Relaxed structures: MgZrAg

In MgZrAg, every Ag atom was replaced by Cu, Rh or Cd. Each began in the structure of MgZrAg, and the atoms and the lattice relaxed within its symmetry.

MgZrAg (P4/nmm), relaxed in LDA (VASP):
{"group": "P4/nmm", "origin": 2, "cell": {"a": 3.264, "c": 10.855}, "sites": [["Ag", "2c", 0.25, 0.25, 0.2366], ["Mg", "2c", 0.25, 0.25, 0.9049], ["Zr", "2c", 0.25, 0.25, 0.5936]]}

MgZrAg (P4/nmm), relaxed in r2SCAN+SOC (our DFT code):
{"group": "P4/nmm", "origin": 2, "cell": {"a": 3.327, "c": 11.046}, "sites": [["Ag", "2c", 0.25, 0.25, 0.2359], ["Mg", "2c", 0.25, 0.25, 0.906], ["Zr", "2c", 0.25, 0.25, 0.5933]]}

MgZrAg (P4/nmm), relaxed in AM05 (SIESTA):
{"group": "P4/nmm", "origin": 2, "cell": {"a": 3.303, "c": 10.918}, "sites": [["Ag", "2c", 0.25, 0.25, 0.2382], ["Mg", "2c", 0.25, 0.25, 0.9063], ["Zr", "2c", 0.25, 0.25, 0.5927]]}

MgZrCu (P4/nmm), relaxed in LDA (VASP):
{"group": "P4/nmm", "origin": 2, "cell": {"a": 3.141, "c": 10.745}, "sites": [["Cu", "2c", 0.25, 0.25, 0.2447], ["Mg", "2c", 0.25, 0.25, 0.8966], ["Zr", "2c", 0.25, 0.25, 0.6004]]}

MgZrCu (P4/nmm), relaxed in r2SCAN+SOC (our DFT code):
{"group": "P4/nmm", "origin": 2, "cell": {"a": 3.204, "c": 10.887}, "sites": [["Cu", "2c", 0.25, 0.25, 0.244], ["Mg", "2c", 0.25, 0.25, 0.8977], ["Zr", "2c", 0.25, 0.25, 0.6004]]}

MgZrCu (P4/nmm), relaxed in AM05 (SIESTA):
{"group": "P4/nmm", "origin": 2, "cell": {"a": 3.173, "c": 10.773}, "sites": [["Cu", "2c", 0.25, 0.25, 0.2459], ["Mg", "2c", 0.25, 0.25, 0.8981], ["Zr", "2c", 0.25, 0.25, 0.5995]]}

MgZrRh (P4/nmm), relaxed in LDA (VASP):
{"group": "P4/nmm", "origin": 2, "cell": {"a": 3.234, "c": 9.955}, "sites": [["Mg", "2c", 0.25, 0.25, 0.9033], ["Rh", "2c", 0.25, 0.25, 0.2525], ["Zr", "2c", 0.25, 0.25, 0.6018]]}

MgZrRh (P4/nmm), relaxed in r2SCAN+SOC (our DFT code):
{"group": "P4/nmm", "origin": 2, "cell": {"a": 3.275, "c": 10.18}, "sites": [["Mg", "2c", 0.25, 0.25, 0.9033], ["Rh", "2c", 0.25, 0.25, 0.2509], ["Zr", "2c", 0.25, 0.25, 0.603]]}

MgZrRh (P4/nmm), relaxed in AM05 (SIESTA):
{"group": "P4/nmm", "origin": 2, "cell": {"a": 3.259, "c": 10.109}, "sites": [["Mg", "2c", 0.25, 0.25, 0.9031], ["Rh", "2c", 0.25, 0.25, 0.2546], ["Zr", "2c", 0.25, 0.25, 0.601]]}

MgZrCd (P4/nmm), relaxed in r2SCAN+SOC (our DFT code):
{"group": "P4/nmm", "origin": 2, "cell": {"a": 3.201, "c": 12.682}, "sites": [["Cd", "2c", 0.25, 0.25, 0.2386], ["Mg", "2c", 0.25, 0.25, 0.9142], ["Zr", "2c", 0.25, 0.25, 0.5887]]}

MgZrCd (P4/nmm), relaxed in AM05 (SIESTA):
{"group": "P4/nmm", "origin": 2, "cell": {"a": 3.143, "c": 12.747}, "sites": [["Cd", "2c", 0.25, 0.25, 0.2417], ["Mg", "2c", 0.25, 0.25, 0.9138], ["Zr", "2c", 0.25, 0.25, 0.5882]]}

MgZrCu (P4/nmm), held on the lattice of MgZrAg, relaxed in r2SCAN (our DFT code):
{"group": "P4/nmm", "origin": 2, "cell": {"a": 3.327, "c": 11.049}, "sites": [["Cu", "2c", 0.25, 0.25, 0.2558], ["Mg", "2c", 0.25, 0.25, 0.8912], ["Zr", "2c", 0.25, 0.25, 0.5967]]}

MgZrCu (P4/nmm), held on the lattice of MgZrAg, relaxed in PBEsol (our DFT code):
{"group": "P4/nmm", "origin": 2, "cell": {"a": 3.295, "c": 11.016}, "sites": [["Cu", "2c", 0.25, 0.25, 0.2593], ["Mg", "2c", 0.25, 0.25, 0.8891], ["Zr", "2c", 0.25, 0.25, 0.5958]]}

MgZrCu (P4/nmm), held on the lattice of MgZrAg, relaxed in LDA (VASP):
{"group": "P4/nmm", "origin": 2, "cell": {"a": 3.264, "c": 10.856}, "sites": [["Cu", "2c", 0.25, 0.25, 0.257], ["Mg", "2c", 0.25, 0.25, 0.8897], ["Zr", "2c", 0.25, 0.25, 0.5967]]}

MgZrCu (P4/nmm), held on the lattice of MgZrAg, relaxed in r2SCAN+SOC (our DFT code):
{"group": "P4/nmm", "origin": 2, "cell": {"a": 3.327, "c": 11.047}, "sites": [["Cu", "2c", 0.25, 0.25, 0.2558], ["Mg", "2c", 0.25, 0.25, 0.8912], ["Zr", "2c", 0.25, 0.25, 0.5967]]}

MgZrCu (P4/nmm), held on the lattice of MgZrAg, relaxed in AM05 (SIESTA):
{"group": "P4/nmm", "origin": 2, "cell": {"a": 3.303, "c": 10.919}, "sites": [["Cu", "2c", 0.25, 0.25, 0.2602], ["Mg", "2c", 0.25, 0.25, 0.8903], ["Zr", "2c", 0.25, 0.25, 0.5951]]}
